Relaxed structures: La2NiO4

In La2NiO4, every La atom was replaced by Y or Lu. Each began in the structure of La2NiO4, and the atoms and the lattice relaxed within its symmetry.

La2NiO4 (I4/mmm), spin-polarized, unstable to distortion according to a learned potential, relaxed in HSE06 (our DFT code):
{"group": "I4/mmm", "cell": {"a": 3.877, "c": 12.459}, "sites": [["La", "4e", 0, 0, 0.364], ["Ni", "2a", 0, 0, 0], ["O", "4c", 0, 0.5, 0], ["O", "4e", 0, 0, 0.1778]]}

La2NiO4 (started in I4/mmm), spin-polarized, unstable to distortion according to a learned potential, relaxed in PBEsol (our DFT code):
{"group": "Fmmm", "cell": {"a": 5.408, "b": 5.412, "c": 12.42}, "sites": [["La", "8i", 0, 0, 0.3642], ["Ni", "4a", 0, 0, 0], ["O", "8e", 0.25, 0.25, 0], ["O", "8i", 0, 0, 0.1763]]}

La2NiO4 (started in I4/mmm), spin-polarized, unstable to distortion according to a learned potential, relaxed in r2SCAN (our DFT code):
{"group": "Fmmm", "cell": {"a": 5.478, "b": 5.479, "c": 12.507}, "sites": [["La", "8i", 0, 0, 0.3639], ["Ni", "4a", 0, 0, 0], ["O", "8e", 0.25, 0.25, 0], ["O", "8i", 0, 0, 0.1769]]}

La2NiO4 (started in I4/mmm), spin-polarized, unstable to distortion according to a learned potential, relaxed in GAM (VASP):
{"group": "Fmmm", "cell": {"a": 5.569, "b": 5.573, "c": 12.636}, "sites": [["La", "8i", 0, 0, 0.3632], ["Ni", "4a", 0, 0, 0], ["O", "8e", 0.25, 0.25, 0], ["O", "8i", 0, 0, 0.1806]]}

La2NiO4 (I4/mmm), spin-polarized, unstable to distortion according to a learned potential, relaxed in HISS (our DFT code):
{"group": "I4/mmm", "cell": {"a": 3.865, "c": 12.481}, "sites": [["La", "4e", 0, 0, 0.364], ["Ni", "2a", 0, 0, 0], ["O", "4c", 0, 0.5, 0], ["O", "4e", 0, 0, 0.1775]]}

Y2NiO4 (I4/mmm), spin-polarized, unstable to distortion according to a learned potential, relaxed in HSE06 (our DFT code):
{"group": "I4/mmm", "cell": {"a": 3.769, "c": 11.705}, "sites": [["Ni", "2a", 0, 0, 0], ["O", "4c", 0, 0.5, 0], ["O", "4e", 0, 0, 0.1821], ["Y", "4e", 0, 0, 0.3646]]}

Y2NiO4 (started in I4/mmm), spin-polarized, unstable to distortion according to a learned potential, relaxed in PBEsol (our DFT code):
{"group": "Fmmm", "cell": {"a": 5.257, "b": 5.262, "c": 11.699}, "sites": [["Ni", "4a", 0, 0, 0], ["O", "8e", 0.25, 0.25, 0], ["O", "8i", 0, 0, 0.1808], ["Y", "8i", 0, 0, 0.3647]]}

Y2NiO4 (started in I4/mmm), spin-polarized, unstable to distortion according to a learned potential, relaxed in r2SCAN (our DFT code):
{"group": "Fmmm", "cell": {"a": 5.319, "b": 5.32, "c": 11.742}, "sites": [["Ni", "4a", 0, 0, 0], ["O", "8e", 0.25, 0.25, 0], ["O", "8i", 0, 0, 0.1813], ["Y", "8i", 0, 0, 0.3646]]}

Y2NiO4 (started in I4/mmm), spin-polarized, unstable to distortion according to a learned potential, relaxed in GAM (VASP):
{"group": "Fmmm", "cell": {"a": 5.411, "b": 5.418, "c": 11.849}, "sites": [["Ni", "4a", 0, 0, 0], ["O", "8e", 0.25, 0.25, 0], ["O", "8i", 0, 0, 0.184], ["Y", "8i", 0, 0, 0.3642]]}

Y2NiO4 (I4/mmm), spin-polarized, unstable to distortion according to a learned potential, relaxed in HISS (our DFT code):
{"group": "I4/mmm", "cell": {"a": 3.755, "c": 11.709}, "sites": [["Ni", "2a", 0, 0, 0], ["O", "4c", 0, 0.5, 0], ["O", "4e", 0, 0, 0.182], ["Y", "4e", 0, 0, 0.3646]]}

Lu2NiO4 (Fmmm), spin-polarized, unstable to distortion according to a learned potential, relaxed in PBEsol (our DFT code):
{"group": "Fmmm", "cell": {"a": 5.228, "b": 5.234, "c": 11.468}, "sites": [["Lu", "8i", 0, 0, 0.3652], ["Ni", "4a", 0, 0, 0], ["O", "8e", 0.25, 0.25, 0], ["O", "8i", 0, 0, 0.1821]]}

Lu2NiO4 (Fmmm), spin-polarized, unstable to distortion according to a learned potential, relaxed in r2SCAN (our DFT code):
{"group": "Fmmm", "cell": {"a": 5.283, "b": 5.284, "c": 11.482}, "sites": [["Lu", "8i", 0, 0, 0.3652], ["Ni", "4a", 0, 0, 0], ["O", "8e", 0.25, 0.25, 0], ["O", "8i", 0, 0, 0.1828]]}

Lu2NiO4 (Fmmm), spin-polarized, unstable to distortion according to a learned potential, relaxed in GAM (VASP):
{"group": "Fmmm", "cell": {"a": 5.378, "b": 5.386, "c": 11.761}, "sites": [["Lu", "8i", 0, 0, 0.3648], ["Ni", "4a", 0, 0, 0], ["O", "8e", 0.25, 0.25, 0], ["O", "8i", 0, 0, 0.1837]]}

Lu2NiO4 (started in Fmmm), spin-polarized, unstable to distortion according to a learned potential, relaxed in HISS (our DFT code):
{"group": "I4/mmm", "cell": {"a": 3.736, "c": 11.502}, "sites": [["Lu", "4e", 0, 0, 0.3651], ["Ni", "2a", 0, 0, 0], ["O", "4c", 0, 0.5, 0], ["O", "4e", 0, 0, 0.1831]]}

Y2NiO4 (I4/mmm), held on the lattice of La2NiO4, spin-polarized, relaxed in HSE06 (our DFT code):
{"group": "I4/mmm", "cell": {"a": 3.877, "c": 12.458}, "sites": [["Ni", "2a", 0, 0, 0], ["O", "4c", 0, 0.5, 0], ["O", "4e", 0, 0, 0.1854], ["Y", "4e", 0, 0, 0.3633]]}

Y2NiO4 (started in I4/mmm), held on the lattice of La2NiO4, spin-polarized, relaxed in PBEsol (our DFT code):
{"group": "Fmmm", "cell": {"a": 5.408, "b": 5.412, "c": 12.42}, "sites": [["Ni", "4a", 0, 0, 0], ["O", "8e", 0.25, 0.25, 0], ["O", "8i", 0, 0, 0.1837], ["Y", "8i", 0, 0, 0.3641]]}

Y2NiO4 (started in I4/mmm), held on the lattice of La2NiO4, spin-polarized, relaxed in r2SCAN (our DFT code):
{"group": "Fmmm", "cell": {"a": 5.478, "b": 5.479, "c": 12.507}, "sites": [["Ni", "4a", 0, 0, 0], ["O", "8e", 0.25, 0.25, 0], ["O", "8i", 0, 0, 0.1843], ["Y", "8i", 0, 0, 0.3637]]}

Y2NiO4 (started in I4/mmm), held on the lattice of La2NiO4, spin-polarized, relaxed in GAM (VASP):
{"group": "Fmmm", "cell": {"a": 5.569, "b": 5.573, "c": 12.637}, "sites": [["Ni", "4a", 0, 0, 0], ["O", "8e", 0.25, 0.25, 0], ["O", "8i", 0, 0, 0.1882], ["Y", "8i", 0, 0, 0.3629]]}

Y2NiO4 (I4/mmm), held on the lattice of La2NiO4, spin-polarized, relaxed in HISS (our DFT code):
{"group": "I4/mmm", "cell": {"a": 3.865, "c": 12.48}, "sites": [["Ni", "2a", 0, 0, 0], ["O", "4c", 0, 0.5, 0], ["O", "4e", 0, 0, 0.1852], ["Y", "4e", 0, 0, 0.3633]]}
